Crystal record: PNbAs2I2 (Imm2)

This crystal was built from SbNbAs2I2 (Imm2; itself made from TiS2 by substitution) by replacing Sb by P.

VASP relaxed the cell in PBEsol, with PBE PAW potentials (P, As, Nb_sv, I), a 450 eV cutoff, Gaussian smearing of 0.1 eV. A copy was also relaxed with the machine-learned potential PET-OMAD-S.

Computing times, on virtual CPUs of a shared server
Method | k-points | One run
PBEsol (VASP) | 5×5×5 | 2.3 min on 4 CPUs
PET-OMAD-S | n/a | under 1 s on 1 CPU
One run is the wall time to compute the 12-atom cell from scratch, at fixed geometry with those k-points, plus any analysis of its bands, orbitals and charges, which differs between methods.

The density of states is a broadened average over interpolated bands, and can be 20% or more from the value at the Fermi level itself. The formation energy's elemental references include the I2 molecule and orthorhombic P. A review of the runs doubts the density of states, as the average over energy may be far from the value at the Fermi level itself, and can even change the other way.

{"space_group": "Imm2 (No. 44)", "abc_angstrom": [7.333, 8.147, 10.623], "angles": [90, 90, 90], "sites": [["As", "4d", 0, 0.267, 0.8646], ["As", "4c", 0.2433, 0, 0.625], ["Nb", "4c", 0.2725, 0, 0.3755], ["P", "4d", 0, 0.1866, 0.6505], ["I", "4d", 0, 0.2531, 0.3663], ["I", "4c", 0.2369, 0, 0.1181]]}

Method | Formation energy (eV/atom) | Volume per atom (Å³) | Bulk modulus (GPa) | Density of states within 0.4 eV of E_F (states/eV per atom)
PBEsol | −0.148 | 26.44 | n/a | 0.43
PET-OMAD-S | −0.106 | 26.38 | 20 | n/a

It has no band gap in PBEsol, and the states at the Fermi level are mainly Nb d and I p.

At 0 K, PET-OMAD-S finds no imaginary vibration at the zone centre.